Relaxed structures: Cd3Be2Se3Te2

In Cd3Be2Se3Te2 at 4 GPa, every Cd atom was replaced by Mg, Sn or Hg. Each began in the structure of Cd3Be2Se3Te2, and the atoms and the lattice relaxed at 4 GPa within its symmetry.

Cd3Be2Se3Te2 (R3m), at 4 GPa, relaxed in r2SCAN (VASP):
{"group": "R3m", "cell": {"a": 3.805, "c": 49.294}, "sites": [["Be", "3a", 0, 0, 0.0104], ["Be", "3a", 0, 0, 0.4003], ["Cd", "3a", 0, 0, 0.1941], ["Cd", "3a", 0, 0, 0.6061], ["Cd", "3a", 0, 0, 0.793], ["Se", "3a", 0, 0, 0.0892], ["Se", "3a", 0, 0, 0.4931], ["Se", "3a", 0, 0, 0.7019], ["Te", "3a", 0, 0, 0.3119], ["Te", "3a", 0, 0, 0.8999]]}

Cd3Be2Se3Te2 (R3m), at 4 GPa, relaxed in MS-PBEl (VASP):
{"group": "R3m", "cell": {"a": 3.774, "c": 49.973}, "sites": [["Be", "3a", 0, 0, 0.5979], ["Be", "3a", 0, 0, 0.988], ["Cd", "3a", 0, 0, 0.2063], ["Cd", "3a", 0, 0, 0.394], ["Cd", "3a", 0, 0, 0.8054], ["Se", "3a", 0, 0, 0.2999], ["Se", "3a", 0, 0, 0.507], ["Se", "3a", 0, 0, 0.9122], ["Te", "3a", 0, 0, 0.1003], ["Te", "3a", 0, 0, 0.689]]}

Mg3Be2Se3Te2 (R3m), at 4 GPa, relaxed in r2SCAN (VASP):
{"group": "R3m", "cell": {"a": 3.774, "c": 46.884}, "sites": [["Be", "3a", 0, 0, 0.6013], ["Be", "3a", 0, 0, 0.994], ["Mg", "3a", 0, 0, 0.2058], ["Mg", "3a", 0, 0, 0.3967], ["Mg", "3a", 0, 0, 0.8063], ["Se", "3a", 0, 0, 0.2954], ["Se", "3a", 0, 0, 0.5049], ["Se", "3a", 0, 0, 0.9055], ["Te", "3a", 0, 0, 0.1005], ["Te", "3a", 0, 0, 0.6894]]}

Mg3Be2Se3Te2 (R3m), at 4 GPa, relaxed in PBEsol (VASP):
{"group": "R3m", "cell": {"a": 3.736, "c": 46.801}, "sites": [["Be", "3a", 0, 0, 0.6011], ["Be", "3a", 0, 0, 0.9927], ["Mg", "3a", 0, 0, 0.2062], ["Mg", "3a", 0, 0, 0.3957], ["Mg", "3a", 0, 0, 0.8065], ["Se", "3a", 0, 0, 0.2959], ["Se", "3a", 0, 0, 0.5055], ["Se", "3a", 0, 0, 0.9067], ["Te", "3a", 0, 0, 0.1006], ["Te", "3a", 0, 0, 0.6889]]}

Mg3Be2Se3Te2 (R3m), at 4 GPa, relaxed in MS-PBEl (VASP):
{"group": "R3m", "cell": {"a": 3.773, "c": 47.134}, "sites": [["Be", "3a", 0, 0, 0.0063], ["Be", "3a", 0, 0, 0.3985], ["Mg", "3a", 0, 0, 0.1936], ["Mg", "3a", 0, 0, 0.6038], ["Mg", "3a", 0, 0, 0.7938], ["Se", "3a", 0, 0, 0.0937], ["Se", "3a", 0, 0, 0.4949], ["Se", "3a", 0, 0, 0.7044], ["Te", "3a", 0, 0, 0.3113], ["Te", "3a", 0, 0, 0.8996]]}

Sn3Be2Se3Te2 (R3m), at 4 GPa, relaxed in r2SCAN (VASP):
{"group": "R3m", "cell": {"a": 3.786, "c": 56.44}, "sites": [["Be", "3a", 0, 0, 0.0321], ["Be", "3a", 0, 0, 0.4168], ["Se", "3a", 0, 0, 0.074], ["Se", "3a", 0, 0, 0.4907], ["Se", "3a", 0, 0, 0.6894], ["Sn", "3a", 0, 0, 0.1961], ["Sn", "3a", 0, 0, 0.606], ["Sn", "3a", 0, 0, 0.7933], ["Te", "3a", 0, 0, 0.3046], ["Te", "3a", 0, 0, 0.897]]}

Sn3Be2Se3Te2 (R3m), at 4 GPa, relaxed in PBEsol (VASP):
{"group": "R3m", "cell": {"a": 3.706, "c": 55.555}, "sites": [["Be", "3a", 0, 0, 0.5805], ["Be", "3a", 0, 0, 0.9673], ["Se", "3a", 0, 0, 0.3112], ["Se", "3a", 0, 0, 0.5091], ["Se", "3a", 0, 0, 0.9262], ["Sn", "3a", 0, 0, 0.209], ["Sn", "3a", 0, 0, 0.3943], ["Sn", "3a", 0, 0, 0.806], ["Te", "3a", 0, 0, 0.1027], ["Te", "3a", 0, 0, 0.6936]]}

Sn3Be2Se3Te2 (R3m), at 4 GPa, relaxed in MS-PBEl (VASP):
{"group": "R3m", "cell": {"a": 3.731, "c": 56.426}, "sites": [["Be", "3a", 0, 0, 0.581], ["Be", "3a", 0, 0, 0.9672], ["Se", "3a", 0, 0, 0.3109], ["Se", "3a", 0, 0, 0.5089], ["Se", "3a", 0, 0, 0.9258], ["Sn", "3a", 0, 0, 0.2081], ["Sn", "3a", 0, 0, 0.3951], ["Sn", "3a", 0, 0, 0.8053], ["Te", "3a", 0, 0, 0.1026], ["Te", "3a", 0, 0, 0.6951]]}

Hg3Be2Se3Te2 (R3m), at 4 GPa, relaxed in r2SCAN (VASP):
{"group": "R3m", "cell": {"a": 3.745, "c": 54.461}, "sites": [["Be", "3a", 0, 0, 0.5805], ["Be", "3a", 0, 0, 0.9675], ["Hg", "3a", 0, 0, 0.2073], ["Hg", "3a", 0, 0, 0.3989], ["Hg", "3a", 0, 0, 0.8068], ["Se", "3a", 0, 0, 0.311], ["Se", "3a", 0, 0, 0.5032], ["Se", "3a", 0, 0, 0.9248], ["Te", "3a", 0, 0, 0.1029], ["Te", "3a", 0, 0, 0.6972]]}

Hg3Be2Se3Te2 (R3m), at 4 GPa, relaxed in PBEsol (VASP):
{"group": "R3m", "cell": {"a": 3.694, "c": 53.239}, "sites": [["Be", "3a", 0, 0, 0.0326], ["Be", "3a", 0, 0, 0.422], ["Hg", "3a", 0, 0, 0.1927], ["Hg", "3a", 0, 0, 0.6018], ["Hg", "3a", 0, 0, 0.7914], ["Se", "3a", 0, 0, 0.075], ["Se", "3a", 0, 0, 0.4949], ["Se", "3a", 0, 0, 0.688], ["Te", "3a", 0, 0, 0.3046], ["Te", "3a", 0, 0, 0.897]]}

Hg3Be2Se3Te2 (R3m), at 4 GPa, relaxed in MS-PBEl (VASP):
{"group": "R3m", "cell": {"a": 3.724, "c": 53.854}, "sites": [["Be", "3a", 0, 0, 0.0324], ["Be", "3a", 0, 0, 0.4211], ["Hg", "3a", 0, 0, 0.1936], ["Hg", "3a", 0, 0, 0.6011], ["Hg", "3a", 0, 0, 0.7923], ["Se", "3a", 0, 0, 0.0751], ["Se", "3a", 0, 0, 0.4964], ["Se", "3a", 0, 0, 0.688], ["Te", "3a", 0, 0, 0.303], ["Te", "3a", 0, 0, 0.8971]]}
